Relaxed structures: Ag2Cu3Al3

In Ag2Cu3Al3, every Ag atom was replaced by Ni or Ir. Each began in the structure of Ag2Cu3Al3, and the atoms and the lattice relaxed within its symmetry.

Ag2Cu3Al3 (C2/m), unstable to distortion according to a learned potential, relaxed in vdW-DF-cx (SIESTA):
{"group": "C2/m", "cell": {"a": 9.369, "b": 4.522, "c": 5.674, "beta": 108.62}, "sites": [["Ag", "4i", 0.0073, 0, 0.2488], ["Al", "2d", 0, 0.5, 0.5], ["Al", "4i", 0.2465, 0.5, 0.3417], ["Cu", "2b", 0, 0.5, 0], ["Cu", "4i", 0.2375, 0.5, 0.8748]]}

Ni2Cu3Al3 (C2/m), relaxed in PBEsol (VASP):
{"group": "C2/m", "cell": {"a": 8.57, "b": 3.947, "c": 6.194, "beta": 110.98}, "sites": [["Al", "2d", 0, 0.5, 0.5], ["Al", "4i", 0.2466, 0, 0.6609], ["Cu", "2b", 0, 0.5, 0], ["Cu", "4i", 0.2276, 0, 0.091], ["Ni", "4i", 0.0263, 0, 0.2878]]}

Ni2Cu3Al3 (C2/m), relaxed in vdW-DF-cx (SIESTA):
{"group": "C2/m", "cell": {"a": 8.59, "b": 3.974, "c": 6.151, "beta": 111.21}, "sites": [["Al", "2d", 0, 0.5, 0.5], ["Al", "4i", 0.246, 0, 0.6572], ["Cu", "2b", 0, 0.5, 0], ["Cu", "4i", 0.2347, 0, 0.0976], ["Ni", "4i", 0.0229, 0, 0.2801]]}

Ir2Cu3Al3 (C2/m), relaxed in PBEsol (VASP):
{"group": "C2/m", "cell": {"a": 8.77, "b": 4.032, "c": 6.311, "beta": 110.99}, "sites": [["Al", "2d", 0, 0.5, 0.5], ["Al", "4i", 0.2489, 0.5, 0.3392], ["Cu", "2b", 0, 0.5, 0], ["Cu", "4i", 0.2437, 0.5, 0.8934], ["Ir", "4i", 0.0263, 0, 0.276]]}

Ir2Cu3Al3 (C2/m), relaxed in vdW-DF-cx (SIESTA):
{"group": "C2/m", "cell": {"a": 8.772, "b": 4.024, "c": 6.396, "beta": 111.47}, "sites": [["Al", "2d", 0, 0.5, 0.5], ["Al", "4i", 0.2484, 0.5, 0.3404], ["Cu", "2b", 0, 0.5, 0], ["Cu", "4i", 0.2436, 0.5, 0.8924], ["Ir", "4i", 0.0246, 0, 0.2744]]}

Ni2Cu3Al3 (C2/m), held on the lattice of Ag2Cu3Al3, relaxed in r2SCAN (VASP):
{"group": "C2/m", "cell": {"a": 9.385, "b": 4.511, "c": 5.682, "beta": 108.67}, "sites": [["Al", "2d", 0, 0.5, 0.5], ["Al", "4i", 0.2336, 0, 0.6511], ["Cu", "2b", 0, 0.5, 0], ["Cu", "4i", 0.2372, 0, 0.1081], ["Ni", "4i", 0.0163, 0, 0.2705]]}

Ni2Cu3Al3 (C2/m), held on the lattice of Ag2Cu3Al3, relaxed in PBEsol (VASP):
{"group": "C2/m", "cell": {"a": 9.356, "b": 4.514, "c": 5.644, "beta": 108.6}, "sites": [["Al", "2d", 0, 0.5, 0.5], ["Al", "4i", 0.2331, 0, 0.6522], ["Cu", "2b", 0, 0.5, 0], ["Cu", "4i", 0.2376, 0, 0.1087], ["Ni", "4i", 0.0162, 0, 0.2684]]}

Ni2Cu3Al3 (C2/m), held on the lattice of Ag2Cu3Al3, relaxed in vdW-DF-cx (SIESTA):
{"group": "C2/m", "cell": {"a": 9.371, "b": 4.523, "c": 5.672, "beta": 108.61}, "sites": [["Al", "2d", 0, 0.5, 0.5], ["Al", "4i", 0.2341, 0, 0.6511], ["Cu", "2b", 0, 0.5, 0], ["Cu", "4i", 0.2396, 0, 0.1095], ["Ni", "4i", 0.0147, 0, 0.2657]]}
